Relaxed structures: Ba6IrO2

Films of Ba6IrO2 with (010) faces were cut to different thicknesses. Each has the bulk's composition, and bare surfaces. Indices refer to the conventional cell of the ordered crystal (C2/m). The in-plane lattice was held at the bulk's, and all atoms relaxed.

The (010) surface of Ba6IrO2 (C2/m), 4.4 Å film, relaxed in r2SCAN:
18
Lattice="12.2492 -0.0906 0 -1.8105 14.9696 0 0 0 15.1758" pbc="T T F"
Ba 11.243 1.855 6.061
Ba -0.804 13.024 6.061
Ba 8.715 5.973 6.527
Ba 1.724 8.906 6.527
Ba 4.55 4.741 6.611
Ba 5.889 10.138 6.611
O 6.872 4.629 7.224
O 3.567 10.25 7.224
Ir 0 0 7.597
Ir -0.905 7.485 7.579
O 4.472 2.766 7.952
O 5.966 12.113 7.952
Ba 2.629 1.421 8.649
Ba 6.794 2.654 8.565
Ba 3.645 12.225 8.565
Ba 7.81 13.458 8.649
Ba 0.101 5.54 9.114
Ba 10.338 9.339 9.114

The (010) surface of Ba6IrO2 (C2/m), 4.4 Å film, relaxed in PBEsol:
18
Lattice="11.9621 0.0071 0 -1.6518 14.5445 0 0 0 15.1758" pbc="T T F"
Ba 10.988 1.917 6.124
Ba -0.678 12.635 6.124
Ba 8.558 5.896 6.467
Ba 1.752 8.656 6.467
Ba 4.447 4.623 6.575
Ba 5.864 9.929 6.575
O 6.742 4.553 7.197
O 3.569 9.999 7.197
Ir -0.826 7.272 7.462
Ir 0 0 7.714
O 4.395 2.727 7.979
O 5.916 11.825 7.979
Ba 6.69 2.656 8.601
Ba 3.621 11.895 8.601
Ba 2.578 1.384 8.709
Ba 7.732 13.168 8.709
Ba 0.148 5.363 9.052
Ba 10.162 9.189 9.052

The (010) surface of Ba6IrO2 (C2/m), 6.5 Å film, relaxed in r2SCAN:
27
Lattice="12.2492 -0.0906 0 -1.8105 14.9696 0 0 0 17.3515" pbc="T T F"
Ba 8.922 6.055 5.726
Ba 1.516 8.824 5.726
Ba 11.463 1.776 6.575
Ba 4.915 4.88 6.583
Ir -0.905 7.485 6.612
Ba 5.524 9.999 6.583
Ba -1.024 13.103 6.575
O 7.24 4.671 6.719
O 3.199 10.208 6.719
Ir 0 0 8.676
Ba 3.214 1.589 8.676
Ba 7.496 3.193 8.676
O 4.83 3.488 8.676
Ba 0.146 5.827 8.676
Ba 10.293 9.052 8.676
O 5.608 11.391 8.676
Ba 2.943 11.686 8.676
Ba 7.225 13.29 8.676
O 7.24 4.671 10.632
O 3.199 10.208 10.632
Ir -0.905 7.485 10.739
Ba 11.463 1.776 10.777
Ba 4.915 4.88 10.769
Ba 5.524 9.999 10.769
Ba -1.024 13.103 10.777
Ba 8.922 6.055 11.625
Ba 1.516 8.824 11.625

The (010) surface of Ba6IrO2 (C2/m), 6.5 Å film, relaxed in PBEsol:
27
Lattice="11.9621 0.0071 0 -1.6518 14.5445 0 0 0 17.3515" pbc="T T F"
Ba 8.758 5.907 5.797
Ba 1.553 8.645 5.797
Ba 11.18 1.861 6.584
Ba 4.739 4.792 6.609
Ba 5.572 9.76 6.609
Ba -0.87 12.691 6.584
O 7.039 4.572 6.749
Ir -0.826 7.272 6.653
O 3.271 9.979 6.749
Ir 0 0 8.676
Ba 3.051 1.529 8.676
Ba 7.287 3.096 8.676
O 4.669 3.427 8.676
Ba 0.229 5.623 8.676
Ba 10.082 8.928 8.676
O 5.641 11.124 8.676
Ba 3.023 11.455 8.676
Ba 7.26 13.023 8.676
O 7.039 4.572 10.602
O 3.271 9.979 10.602
Ba 4.739 4.792 10.743
Ir -0.826 7.272 10.699
Ba 5.572 9.76 10.743
Ba 11.18 1.861 10.768
Ba -0.87 12.691 10.768
Ba 8.758 5.907 11.555
Ba 1.553 8.645 11.555

The (010) surface of Ba6IrO2 (C2/m), 8.7 Å film, relaxed in r2SCAN:
36
Lattice="12.2492 -0.0906 0 -1.8105 14.9696 0 0 0 19.5273" pbc="T T F"
Ba 8.854 5.882 6.164
Ba 1.585 8.996 6.164
Ba 11.308 1.767 6.267
Ba -0.869 13.112 6.267
Ba 4.709 4.978 6.729
Ba 5.73 9.901 6.729
O 7.019 4.613 7.017
Ir -0.905 7.485 7.042
O 3.419 10.266 7.017
Ir 0 0 8.09
Ba 2.862 1.519 8.595
O 4.485 3.381 8.58
O 5.954 11.497 8.58
Ba 7.576 13.36 8.595
Ba 7.006 2.799 8.66
Ba 3.433 12.08 8.66
Ba 0.109 5.712 8.861
Ba 10.329 9.167 8.861
Ba 11.235 1.682 10.666
Ba -0.796 13.196 10.666
O 6.859 4.013 10.948
Ba 4.338 4.595 10.867
Ba 8.482 5.875 10.933
Ba 1.957 9.004 10.933
Ba 6.101 10.284 10.867
O 3.58 10.866 10.948
Ir -0.905 7.485 11.437
Ir 0 0 12.486
O 4.324 2.781 12.51
O 6.114 12.098 12.51
Ba 6.635 2.416 12.798
Ba 3.804 12.463 12.798
Ba 0.036 5.628 13.26
Ba 10.402 9.251 13.26
Ba 2.49 1.512 13.364
Ba 7.948 13.367 13.364

The (010) surface of Ba6IrO2 (C2/m), 8.7 Å film, relaxed in PBEsol:
36
Lattice="11.9621 0.0071 0 -1.6518 14.5445 0 0 0 19.5273" pbc="T T F"
Ba 8.683 5.814 6.193
Ba 1.627 8.738 6.193
Ba 11.06 1.867 6.331
Ba -0.749 12.684 6.331
Ba 4.57 4.891 6.761
Ba 5.74 9.661 6.761
O 6.863 4.538 7.021
Ir -0.826 7.272 7.039
O 3.447 10.013 7.021
Ir 0 0 8.163
Ba 2.793 1.462 8.627
O 4.397 3.328 8.601
O 5.914 11.223 8.601
Ba 7.518 13.09 8.627
Ba 6.884 2.759 8.662
Ba 3.427 11.792 8.662
Ba 0.159 5.514 8.871
Ba 10.151 9.038 8.871
Ba 10.977 1.766 10.656
Ba -0.667 12.786 10.656
O 6.74 3.951 10.926
Ba 4.253 4.52 10.865
Ba 8.344 5.818 10.9
Ba 1.967 8.734 10.9
Ba 6.058 10.031 10.865
O 3.571 10.601 10.926
Ir -0.826 7.272 11.364
Ir 0 0 12.489
O 4.273 2.741 12.506
O 6.037 11.811 12.506
Ba 6.566 2.388 12.766
Ba 3.744 12.163 12.766
Ba 0.076 5.412 13.197
Ba 10.234 9.14 13.197
Ba 2.453 1.466 13.335
Ba 7.857 13.086 13.335
